NbAsI (P3m1)

The starting structure is that of CrTe2 (P-3m1), with Te replaced by equal parts of As and I and Cr replaced by Nb in one ordered arrangement.

How was it computed?
We optimised the atoms and lattice with plane-wave PBE+D3(BJ) in VASP, keeping the symmetry.

Computing times, on virtual CPUs of a shared server
Method | k-points | One run
PBE+D3(BJ) (VASP) | 12×12×6 | 53 s on 1 CPU
r2SCAN (VASP) | 12×12×6 | 4 min on 1 CPU
One run is the wall time to compute the 3-atom cell from scratch, at fixed geometry with those k-points, plus any analysis of its bands, orbitals and charges, which differs between methods.

A machine-learned potential finds that this structure, once disturbed, distorts and gains at least 23 meV per atom. The density of states is a broadened average over interpolated bands, and can be 20% or more from the value at the Fermi level itself. The formation energy's elemental references include the I2 molecule. The Fermi velocity is from interpolated bands, which at times puts it 10 to 20% too low.

Where are the atoms?
data_NbAsI
_symmetry_space_group_name_H-M 'P3m1'
_symmetry_Int_Tables_number 156
_cell_length_a 3.563
_cell_length_b 3.563
_cell_length_c 6.253
_cell_angle_alpha 90
_cell_angle_beta 90
_cell_angle_gamma 120
loop_
_atom_site_label
_atom_site_fract_x
_atom_site_fract_y
_atom_site_fract_z
As1 0.6667 0.3333 0.7727
Nb1 0 0 0.5218
I1 0.3333 0.6667 0.2055

What does the calculation predict?
Property | PBE+D3(BJ)
Formation energy (eV/atom) | −0.307
Volume per atom (Å³) | 22.92
Density of states at E_F (states/eV per atom) | 0.78
Mean Fermi velocity (10⁵ m/s) | 3.6

It has no band gap in PBE+D3(BJ), and the states at the Fermi level are mainly Nb d. Local-orbital LDA in the program SIESTA disagrees on the formation energy, giving −0.437 eV/atom.